Relaxed structures: Ta2O5

Shear strain was applied to Ta2O5 between [001] and [010]. The strain is the decrease of the right angle between them, in hundredths of a radian. Only the atoms relaxed in the strained cells.

Ta2O5 (C2/m), relaxed in AM05 (Quantum ESPRESSO):
{"group": "C2/m", "cell": {"a": 8.621, "b": 6.658, "c": 5.938, "beta": 131.93}, "sites": [["O", "2a", 0, 0, 0], ["O", "4f", 0.25, 0.25, 0.5], ["O", "4i", 0.0915, 0.5, 0.7741], ["Ta", "4i", 0.2193, 0.5, 0.6198]]}

Ta2O5 (C2/m), +1.5% shear strain between [001] and [010], relaxed in HSE06 (VASP):
{"group": "P-1", "cell": {"a": 5.423, "b": 5.475, "c": 5.504, "alpha": 115.13, "beta": 107.91, "gamma": 104.46}, "sites": [["O", "1a", 0, 0, 0], ["O", "1e", 0.5, 0.5, 0], ["O", "1h", 0.5, 0.5, 0.5], ["O", "2i", 0.0883, 0.6815, 0.2754], ["Ta", "2i", 0.2181, 0.3988, 0.12]]}

Ta2O5 (C2/m), +1.5% shear strain between [001] and [010], relaxed in PBEsol (VASP):
{"group": "P-1", "cell": {"a": 5.416, "b": 5.468, "c": 5.498, "alpha": 116.24, "beta": 107.66, "gamma": 103.65}, "sites": [["O", "1b", 0, 0, 0.5], ["O", "1e", 0.5, 0.5, 0], ["O", "1h", 0.5, 0.5, 0.5], ["O", "2i", 0.0873, 0.6876, 0.7806], ["Ta", "2i", 0.2172, 0.3985, 0.6188]]}

Ta2O5 (C2/m), +1.5% shear strain between [001] and [010], relaxed in r2SCAN (VASP) (doubtful: it relaxed to a cell whose proportions differ from the given one's by over 8%):
{"group": "P-1", "cell": {"a": 5.393, "b": 5.444, "c": 5.471, "alpha": 118.89, "beta": 106.67, "gamma": 102.22}, "sites": [["O", "1b", 0, 0, 0.5], ["O", "1e", 0.5, 0.5, 0], ["O", "1h", 0.5, 0.5, 0.5], ["O", "2i", 0.086, 0.697, 0.7887], ["Ta", "2i", 0.2185, 0.3987, 0.6202]]}

Ta2O5 (C2/m), +3% shear strain between [001] and [010], relaxed in HSE06 (VASP):
{"group": "P-1", "cell": {"a": 5.396, "b": 5.476, "c": 5.502, "alpha": 115.12, "beta": 104.46, "gamma": 107.5}, "sites": [["O", "1a", 0, 0, 0], ["O", "1c", 0, 0.5, 0], ["O", "1h", 0.5, 0.5, 0.5], ["O", "2i", 0.4145, 0.2245, 0.8212], ["Ta", "2i", 0.2835, 0.3799, 0.1027]]}

Ta2O5 (C2/m), +3% shear strain between [001] and [010], relaxed in PBEsol (VASP):
{"group": "P-1", "cell": {"a": 5.39, "b": 5.471, "c": 5.494, "alpha": 116.23, "beta": 103.65, "gamma": 107.25}, "sites": [["O", "1a", 0, 0, 0], ["O", "1c", 0, 0.5, 0], ["O", "1h", 0.5, 0.5, 0.5], ["O", "2i", 0.4156, 0.2194, 0.8152], ["Ta", "2i", 0.2843, 0.3811, 0.103]]}

Ta2O5 (C2/m), +3% shear strain between [001] and [010], relaxed in r2SCAN (VASP) (doubtful: it relaxed to a cell whose proportions differ from the given one's by over 8%):
{"group": "P-1", "cell": {"a": 5.367, "b": 5.445, "c": 5.469, "alpha": 118.88, "beta": 102.22, "gamma": 106.26}, "sites": [["O", "1a", 0, 0, 0], ["O", "1c", 0, 0.5, 0], ["O", "1h", 0.5, 0.5, 0.5], ["O", "2i", 0.4168, 0.2112, 0.8058], ["Ta", "2i", 0.283, 0.3798, 0.1027]]}

Ta2O5 (C2/m), +4.5% shear strain between [001] and [010], relaxed in HSE06 (VASP):
{"group": "P-1", "cell": {"a": 5.37, "b": 5.449, "c": 5.528, "alpha": 115.11, "beta": 104.46, "gamma": 107.08}, "sites": [["O", "1a", 0, 0, 0], ["O", "1c", 0, 0.5, 0], ["O", "1f", 0.5, 0, 0.5], ["O", "2i", 0.4173, 0.7245, 0.8239], ["Ta", "2i", 0.285, 0.8798, 0.1042]]}

Ta2O5 (C2/m), +4.5% shear strain between [001] and [010], relaxed in PBEsol (VASP):
{"group": "P-1", "cell": {"a": 5.364, "b": 5.444, "c": 5.52, "alpha": 116.22, "beta": 103.65, "gamma": 106.84}, "sites": [["O", "1a", 0, 0, 0], ["O", "1c", 0, 0.5, 0], ["O", "1h", 0.5, 0.5, 0.5], ["O", "2i", 0.4185, 0.2194, 0.818], ["Ta", "2i", 0.2858, 0.381, 0.1045]]}

Ta2O5 (C2/m), +4.5% shear strain between [001] and [010], relaxed in r2SCAN (VASP) (doubtful: it relaxed to a cell whose proportions differ from the given one's by over 8%):
{"group": "P-1", "cell": {"a": 5.342, "b": 5.418, "c": 5.495, "alpha": 118.87, "beta": 102.22, "gamma": 105.85}, "sites": [["O", "1a", 0, 0, 0], ["O", "1c", 0, 0.5, 0], ["O", "1h", 0.5, 0.5, 0.5], ["O", "2i", 0.4197, 0.2112, 0.8085], ["Ta", "2i", 0.2844, 0.3797, 0.1041]]}

Ta2O5 (C2/m), +4.5% shear strain between [001] and [010], relaxed in AM05 (Quantum ESPRESSO):
{"group": "P-1", "cell": {"a": 5.366, "b": 5.46, "c": 5.525, "alpha": 114.6, "beta": 104.6, "gamma": 107.31}, "sites": [["O", "1a", 0, 0, 0], ["O", "1c", 0, 0.5, 0], ["O", "1h", 0.5, 0.5, 0.5], ["O", "2i", 0.4172, 0.2257, 0.8255], ["Ta", "2i", 0.2853, 0.3801, 0.1042]]}
